Tetragonal Ca2ZrSiO6 from first principles

Ca2ZrSiO6 was built from CaSiO3 (Pm-3m) by making a 1 + 1 superlattice of Si and Zr (001) planes.

The geometry is from HSE06 (our DFT code, 420 eV cutoff) under symmetry constraints. Values from r2SCAN (our DFT code), the machine-learned potential MACE-MPA-0 and the hybrid SOGGA11-X (VASP) follow a separate relaxation.

Computing times, on virtual CPUs of a shared AMD EPYC server
Method | k-points | One run
HSE06 (our DFT code) | 7×7×3 | 57 s on 2 CPUs
HSE06 (VASP) | 4×4×2 | not given
r2SCAN (our DFT code) | 7×7×3 | 24 s on 1 CPU
r2SCAN (our DFT code, second run) | 7×7×3 | 15 s on 1 CPU
SOGGA11-X (VASP) | 4×4×2 | not given
HSE06+BSE (VASP) | 6×6×3 | not given
MACE-MPA-0 | n/a | under 1 s on 1 CPU
One run is the wall time to compute the 10-atom cell from scratch, at fixed geometry with those k-points, plus any analysis of its bands, orbitals and charges, which differs between methods. Semilocal runs correct the energies, forces and stresses of HSE06 (VASP) and SOGGA11-X (VASP) for a coarse k-mesh, and a single run's time leaves them out. The time of a method with +BSE in its name includes its semilocal bands and screening, but not the run whose gap it borrows.

A machine-learned potential finds that this structure, once disturbed, distorts and gains at least 168 meV per atom. SOGGA11-X is a global hybrid GGA of the Minnesota family, with many parameters that were fitted to molecules. SOGGA11-X typically makes a semiconductor's gap 1.6 eV too wide.

Band gap (eV): HSE06 gives 5.21, r2SCAN gives 4.13, SOGGA11-X gives 7.47
Formation energy (eV/atom): HSE06 gives −3.000, r2SCAN gives −3.163, MACE-MPA-0 gives −3.017
Volume per atom (Å³): HSE06 gives 11.65, r2SCAN gives 11.71, MACE-MPA-0 gives 12.17, SOGGA11-X gives 11.74

In HSE06 the gap is indirect; the valence edge is mainly O p; the conduction edge is mainly Zr d. Excitons were added by the Bethe-Salpeter equation (HSE06+BSE, in VASP), on PBEsol bands moved rigidly to the gap of HSE06. A supercell's folded zone can make an indirect gap and its exciton count as direct. In tests, such excitons' binding energies lay up to 35% above those of published calculations. The ions are held still. In a polar crystal their screening weakens the real binding, at times severalfold if it is well under 1 eV. The equation's k-mesh and limited bands can put its refractive index 5% off, or 10% near the absorption edge. HSE06's gap is often 1 to 3 eV too narrow in a wide-gap crystal, and about 1 eV in a thin film, which puts the excitons too low by as much, and an index up to 15% too high. In HSE06+BSE, the lowest direct exciton's binding energy is 0.65 eV, the lowest bright exciton's energy is 4.85 eV and the mean refractive index at 589 nm is 2.11. The binding energy counts from the smallest direct gap, and that exciton is bright.

At 0 K, PBEsol in our DFT code finds it unstable, with imaginary vibration at the zone centre (down to 316i cm⁻¹).

The crystal is tetragonal (P4/mmm). Its primitive cell in POSCAR format:
Ca2ZrSiO6
1.0
3.9401 0 0
0 3.9401 0
0 0 7.5044
O Zr Si Ca
6 1 1 2
Direct
0 0.5 0.25
0 0.5 0.75
0.5 0 0.25
0.5 0 0.75
0.5 0.5 0.9715
0.5 0.5 0.5285
0.5 0.5 0.25
0.5 0.5 0.75
0 0 0.9706
0 0 0.5294

Zr has 6 O at 1.97 to 2.09 Å; Si has 6 O at 1.66 to 1.97 Å.